Relaxed structures: ZrGe2

In ZrGe2, a fraction x of the Ge atoms was replaced by Si. Every composition used one cell of 12 atoms with 8 of these sites, and the atoms and the lattice relaxed.

ZrGe2 (P21/m), relaxed in PBEsol (VASP):
{"group": "P2_1/m", "cell": {"a": 3.801, "b": 3.762, "c": 7.693, "beta": 104.29}, "sites": [["Ge", "2e", 0.2503, 0.25, 0.5005], ["Ge", "2e", 0.4409, 0.75, 0.8811], ["Zr", "2e", 0.1043, 0.75, 0.2095]]}

Zr2SiGe3 (Cm), relaxed in PBEsol (VASP):
{"group": "Cm", "cell": {"a": 7.536, "b": 7.463, "c": 7.662, "beta": 104.24}, "sites": [["Ge", "2a", 0.3442, 0.5, 0.8799], ["Ge", "2a", 0.4998, 0, 0.4998], ["Ge", "4b", 0.2502, 0.2499, 0.5009], ["Ge", "4b", 0.4037, 0.2477, 0.1149], ["Si", "2a", 0.0003, 0, 0.5003], ["Si", "2a", 0.3475, 0, 0.8868], ["Zr", "2a", 0.1757, 0, 0.2109], ["Zr", "2a", 0.1794, 0.5, 0.2106], ["Zr", "4b", 0.0727, 0.2482, 0.79]]}

Zr2Si3Ge (Pm), relaxed in PBEsol (VASP):
{"group": "Pm", "cell": {"a": 3.707, "b": 3.683, "c": 7.562, "beta": 104.18}, "sites": [["Ge", "1b", 0.2504, 0.5, 0.5004], ["Si", "1a", 0.4467, 0, 0.8937], ["Si", "1a", 0.7496, 0, 0.4997], ["Si", "1b", 0.5534, 0.5, 0.1065], ["Zr", "1a", 0.1037, 0, 0.2069], ["Zr", "1b", 0.8962, 0.5, 0.7927]]}

ZrSi2 (P21/m), relaxed in PBEsol (VASP):
{"group": "P2_1/m", "cell": {"a": 3.675, "b": 3.662, "c": 7.51, "beta": 104.15}, "sites": [["Si", "2e", 0.2508, 0.75, 0.5001], ["Si", "2e", 0.4459, 0.25, 0.8922], ["Zr", "2e", 0.1049, 0.25, 0.2093]]}
